Relaxed structures: MoPAs

Biaxial strain was applied to MoPAs in the (001) plane. Positive strain is tensile. Indices refer to the conventional cell of the ordered crystal (Cmc21). The atoms and the rest of the lattice relaxed, so that the only stress is the imposed one.

MoPAs (Cmc21), relaxed in LDA (VASP):
{"group": "Cmc2_1", "cell": {"a": 3.155, "b": 11.403, "c": 5.097}, "sites": [["As", "4a", 0, 0.2033, 0.2014], ["Mo", "4a", 0, 0.4116, 0.0073], ["P", "4a", 0, 0.0655, 0.8743]]}

MoPAs (Cmc21), relaxed in BEEF-vdW (VASP):
{"group": "Cmc2_1", "cell": {"a": 3.211, "b": 11.582, "c": 5.183}, "sites": [["As", "4a", 0, 0.2016, 0.2001], ["Mo", "4a", 0, 0.4124, 0.0083], ["P", "4a", 0, 0.0649, 0.8746]]}

MoPAs (Cmc21), relaxed in HSE06 (our DFT code):
{"group": "Cmc2_1", "cell": {"a": 3.168, "b": 11.441, "c": 5.119}, "sites": [["As", "4a", 0, 0.2017, 0.2002], ["Mo", "4a", 0, 0.4114, 0.0078], ["P", "4a", 0, 0.0649, 0.8751]]}

MoPAs (Cmc21), -0.75% biaxial strain in the (001) plane, relaxed in r2SCAN (our DFT code):
{"group": "Cmc2_1", "cell": {"a": 3.179, "b": 11.425, "c": 5.181}, "sites": [["As", "4a", 0, 0.2008, 0.1997], ["Mo", "4a", 0, 0.4114, 0.0085], ["P", "4a", 0, 0.0652, 0.8747]]}

MoPAs (Cmc21), -0.75% biaxial strain in the (001) plane, relaxed in PBEsol (our DFT code):
{"group": "Cmc2_1", "cell": {"a": 3.143, "b": 11.358, "c": 5.142}, "sites": [["As", "4a", 0, 0.2031, 0.2011], ["Mo", "4a", 0, 0.4117, 0.0077], ["P", "4a", 0, 0.0659, 0.8742]]}

MoPAs (Cmc21), -0.75% biaxial strain in the (001) plane, relaxed in LDA (VASP):
{"group": "Cmc2_1", "cell": {"a": 3.131, "b": 11.316, "c": 5.128}, "sites": [["As", "4a", 0, 0.2032, 0.2014], ["Mo", "4a", 0, 0.4115, 0.0077], ["P", "4a", 0, 0.0658, 0.8738]]}

MoPAs (Cmc21), -0.75% biaxial strain in the (001) plane, relaxed in BEEF-vdW (VASP):
{"group": "Cmc2_1", "cell": {"a": 3.186, "b": 11.497, "c": 5.211}, "sites": [["As", "4a", 0, 0.2016, 0.2], ["Mo", "4a", 0, 0.4123, 0.0086], ["P", "4a", 0, 0.0653, 0.8743]]}

MoPAs (Cmc21), -0.75% biaxial strain in the (001) plane, relaxed in HSE06 (our DFT code):
{"group": "Cmc2_1", "cell": {"a": 3.145, "b": 11.357, "c": 5.144}, "sites": [["As", "4a", 0, 0.2017, 0.2003], ["Mo", "4a", 0, 0.4114, 0.008], ["P", "4a", 0, 0.0653, 0.8747]]}

MoPAs (Cmc21), -1.5% biaxial strain in the (001) plane, relaxed in r2SCAN (our DFT code):
{"group": "Cmc2_1", "cell": {"a": 3.155, "b": 11.338, "c": 5.21}, "sites": [["As", "4a", 0, 0.2008, 0.1997], ["Mo", "4a", 0, 0.4113, 0.0089], ["P", "4a", 0, 0.0655, 0.8744]]}

MoPAs (Cmc21), -1.5% biaxial strain in the (001) plane, relaxed in PBEsol (our DFT code):
{"group": "Cmc2_1", "cell": {"a": 3.119, "b": 11.272, "c": 5.173}, "sites": [["As", "4a", 0, 0.203, 0.2012], ["Mo", "4a", 0, 0.4116, 0.0081], ["P", "4a", 0, 0.0663, 0.8737]]}

MoPAs (Cmc21), -1.5% biaxial strain in the (001) plane, relaxed in LDA (VASP):
{"group": "Cmc2_1", "cell": {"a": 3.107, "b": 11.231, "c": 5.159}, "sites": [["As", "4a", 0, 0.203, 0.2015], ["Mo", "4a", 0, 0.4114, 0.0082], ["P", "4a", 0, 0.0663, 0.8733]]}

MoPAs (Cmc21), -1.5% biaxial strain in the (001) plane, relaxed in BEEF-vdW (VASP):
{"group": "Cmc2_1", "cell": {"a": 3.162, "b": 11.41, "c": 5.24}, "sites": [["As", "4a", 0, 0.2016, 0.2001], ["Mo", "4a", 0, 0.4121, 0.0091], ["P", "4a", 0, 0.0656, 0.8739]]}

MoPAs (Cmc21), -1.5% biaxial strain in the (001) plane, relaxed in HSE06 (our DFT code):
{"group": "Cmc2_1", "cell": {"a": 3.121, "b": 11.271, "c": 5.171}, "sites": [["As", "4a", 0, 0.2016, 0.2004], ["Mo", "4a", 0, 0.4113, 0.0084], ["P", "4a", 0, 0.0657, 0.8743]]}

MoPAs (Cmc21), -2.25% biaxial strain in the (001) plane, relaxed in r2SCAN (our DFT code):
{"group": "Cmc2_1", "cell": {"a": 3.131, "b": 11.252, "c": 5.238}, "sites": [["As", "4a", 0, 0.2007, 0.1998], ["Mo", "4a", 0, 0.4112, 0.0093], ["P", "4a", 0, 0.0659, 0.8739]]}

MoPAs (Cmc21), -2.25% biaxial strain in the (001) plane, relaxed in PBEsol (our DFT code):
{"group": "Cmc2_1", "cell": {"a": 3.096, "b": 11.186, "c": 5.205}, "sites": [["As", "4a", 0, 0.2028, 0.2013], ["Mo", "4a", 0, 0.4115, 0.0086], ["P", "4a", 0, 0.0668, 0.8731]]}

MoPAs (Cmc21), -2.25% biaxial strain in the (001) plane, relaxed in LDA (VASP):
{"group": "Cmc2_1", "cell": {"a": 3.084, "b": 11.145, "c": 5.192}, "sites": [["As", "4a", 0, 0.2028, 0.2016], ["Mo", "4a", 0, 0.4113, 0.0086], ["P", "4a", 0, 0.0667, 0.8728]]}

MoPAs (Cmc21), -2.25% biaxial strain in the (001) plane, relaxed in BEEF-vdW (VASP):
{"group": "Cmc2_1", "cell": {"a": 3.138, "b": 11.323, "c": 5.269}, "sites": [["As", "4a", 0, 0.2015, 0.2002], ["Mo", "4a", 0, 0.412, 0.0095], ["P", "4a", 0, 0.0661, 0.8734]]}

MoPAs (Cmc21), -2.25% biaxial strain in the (001) plane, relaxed in HSE06 (our DFT code):
{"group": "Cmc2_1", "cell": {"a": 3.097, "b": 11.185, "c": 5.2}, "sites": [["As", "4a", 0, 0.2015, 0.2005], ["Mo", "4a", 0, 0.4113, 0.0087], ["P", "4a", 0, 0.0661, 0.8738]]}

MoPAs (Cmc21), -2.25% biaxial strain in the (001) plane, other dimensions held, relaxed in r2SCAN (our DFT code):
{"group": "Cmc2_1", "cell": {"a": 3.131, "b": 11.252, "c": 5.154}, "sites": [["As", "4a", 0, 0.2018, 0.2001], ["Mo", "4a", 0, 0.4114, 0.0084], ["P", "4a", 0, 0.0662, 0.8745]]}

MoPAs (Cmc21), -2.25% biaxial strain in the (001) plane, other dimensions held, relaxed in PBEsol (our DFT code):
{"group": "Cmc2_1", "cell": {"a": 3.096, "b": 11.186, "c": 5.112}, "sites": [["As", "4a", 0, 0.204, 0.2017], ["Mo", "4a", 0, 0.4118, 0.0073], ["P", "4a", 0, 0.0671, 0.874]]}

MoPAs (Cmc21), -2.25% biaxial strain in the (001) plane, other dimensions held, relaxed in LDA (VASP):
{"group": "Cmc2_1", "cell": {"a": 3.084, "b": 11.145, "c": 5.098}, "sites": [["As", "4a", 0, 0.2041, 0.202], ["Mo", "4a", 0, 0.4116, 0.0073], ["P", "4a", 0, 0.067, 0.8736]]}

MoPAs (Cmc21), -2.25% biaxial strain in the (001) plane, other dimensions held, relaxed in BEEF-vdW (VASP):
{"group": "Cmc2_1", "cell": {"a": 3.138, "b": 11.323, "c": 5.183}, "sites": [["As", "4a", 0, 0.2026, 0.2005], ["Mo", "4a", 0, 0.4122, 0.0084], ["P", "4a", 0, 0.0664, 0.8741]]}

MoPAs (Cmc21), -2.25% biaxial strain in the (001) plane, other dimensions held, relaxed in HSE06 (our DFT code):
{"group": "Cmc2_1", "cell": {"a": 3.097, "b": 11.185, "c": 5.119}, "sites": [["As", "4a", 0, 0.2026, 0.2008], ["Mo", "4a", 0, 0.4114, 0.0078], ["P", "4a", 0, 0.0665, 0.8744]]}
